Crystal record: Mg2GeO4 (Fddd)

This crystal was built from Sr2GeO4 (Fddd) by replacing Sr by Mg.

Method
Structure relaxed by r2SCAN in our DFT code. Also run on that structure: the hybrid HSE06 (our DFT code). Relaxed separately: PBEsol (our DFT code) and the machine-learned potential PET-OMat-S.

Computing times, on virtual CPUs of a shared AMD EPYC server
Method | k-points | One run
r2SCAN (our DFT code) | 5×5×5 | 37 s on 1 CPU
PBEsol (our DFT code) | 5×5×5 | 27 s on 1 CPU
r2SCAN+D3(BJ) (our DFT code) | 5×5×5 | 15 s on 1 CPU
HISS (our DFT code) | 3×3×3 | 49 s on 1 CPU
HSE06 (our DFT code) | 3×3×3 | 43 s on 1 CPU
HSE06+BSE (VASP) | 5×5×5 | not given
PET-OMat-S | n/a | under 1 s on 1 CPU
One run is the wall time to compute the 14-atom cell from scratch, at fixed geometry with those k-points, plus any analysis of its bands, orbitals and charges, which differs between methods. The time of a method with +BSE in its name includes its semilocal bands and screening, but not the run whose gap it borrows.

Structure
The crystal is orthorhombic (Fddd). Its primitive cell in extended XYZ format, in Å:
14
Lattice="0 4.8007 5.4021 2.9976 0 5.4021 2.9976 4.8007 0" pbc="T T T"
O 3.952 3.628 6.29
O 3.542 8.374 7.215
O 2.043 5.973 6.29
O 5.451 6.028 7.215
O 3.952 5.973 4.514
O 3.542 6.028 8.991
O 2.043 3.628 4.514
O 5.451 8.374 8.991
Ge 4.496 7.201 8.103
Ge 2.998 4.801 5.402
Mg 1.499 0.542 2.701
Mg 2.998 1.858 5.402
Mg 1.499 4.259 2.701
Mg 2.998 7.743 5.402

Mg has 6 O at 2.00 to 2.33 Å; Ge has 4 O at 1.75 Å.

Properties
Property | r2SCAN | HSE06 | PBEsol | PET-OMat-S
Band gap (eV) | 3.95 | 4.99 | 3.10 | n/a
Formation energy (eV/atom) | −2.440 | n/a | −2.292 | n/a
Volume per atom (Å³) | 11.11 | n/a | 11.15 | 11.51
Bulk modulus (GPa) | n/a | n/a | 116 | 106
Harmonic-mean electron mass (m_e) | 0.352 | n/a | 0.327 | n/a
Harmonic-mean hole mass (m_e) | 1.51 | n/a | 1.47 | n/a

In r2SCAN the gap is nearly direct; the valence edge is mainly O p; the conduction edge is mainly Mg s and O s. Excitons were added by the Bethe-Salpeter equation (HSE06+BSE, in VASP), on PBEsol bands moved rigidly to the gap of HSE06. The equation's k-mesh and limited bands can put its refractive index 5% off, or 10% near the absorption edge. HSE06's gap is often 1 to 3 eV too narrow in a wide-gap crystal, and about 1 eV in a thin film, which puts the excitons too low by as much, and an index up to 15% too high. In HSE06+BSE, the mean refractive index at 589 nm is 1.86.

Stability
At 0 K, PBEsol finds it unstable, with imaginary vibration at the zone centre (down to 41i cm⁻¹).